Relaxed structures: BiCoO2S

In BiCoO2S at 4.5 GPa, every Bi atom was replaced by As, Y or Sb. Each began in the structure of BiCoO2S, and the atoms and the lattice relaxed at 4.5 GPa within its symmetry.

BiCoO2S (Pmm2), at 4.5 GPa, spin-polarized, relaxed in rev-vdW-DF2 (VASP):
{"group": "Pmm2", "cell": {"a": 3.433, "b": 4.196, "c": 4.84}, "sites": [["Bi", "1a", 0, 0, 0.9486], ["Co", "1d", 0.5, 0.5, 0.4254], ["O", "1b", 0, 0.5, 0.2345], ["O", "1d", 0.5, 0.5, 0.8003], ["S", "1c", 0.5, 0, 0.3626]]}

AsCoO2S (Pmm2), at 4.5 GPa, spin-polarized, relaxed in rev-vdW-DF2 (VASP):
{"group": "Pmm2", "cell": {"a": 3.388, "b": 4.108, "c": 4.682}, "sites": [["As", "1a", 0, 0, 0.9917], ["Co", "1d", 0.5, 0.5, 0.4268], ["O", "1b", 0, 0.5, 0.2186], ["O", "1d", 0.5, 0.5, 0.8007], ["S", "1c", 0.5, 0, 0.3337]]}

YCoO2S (Pmm2), at 4.5 GPa, relaxed in rev-vdW-DF2 (VASP):
{"group": "Pmm2", "cell": {"a": 3.762, "b": 4.073, "c": 4.05}, "sites": [["Co", "1d", 0.5, 0.5, 0.3064], ["O", "1b", 0, 0.5, 0.2268], ["O", "1d", 0.5, 0.5, 0.8285], ["S", "1c", 0.5, 0, 0.4605], ["Y", "1a", 0, 0, 0.9493]]}

SbCoO2S (Pmm2), at 4.5 GPa, spin-polarized, relaxed in rev-vdW-DF2 (VASP):
{"group": "Pmm2", "cell": {"a": 3.467, "b": 4.159, "c": 4.753}, "sites": [["Co", "1d", 0.5, 0.5, 0.4265], ["O", "1b", 0, 0.5, 0.227], ["O", "1d", 0.5, 0.5, 0.8019], ["S", "1c", 0.5, 0, 0.3485], ["Sb", "1a", 0, 0, 0.9675]]}
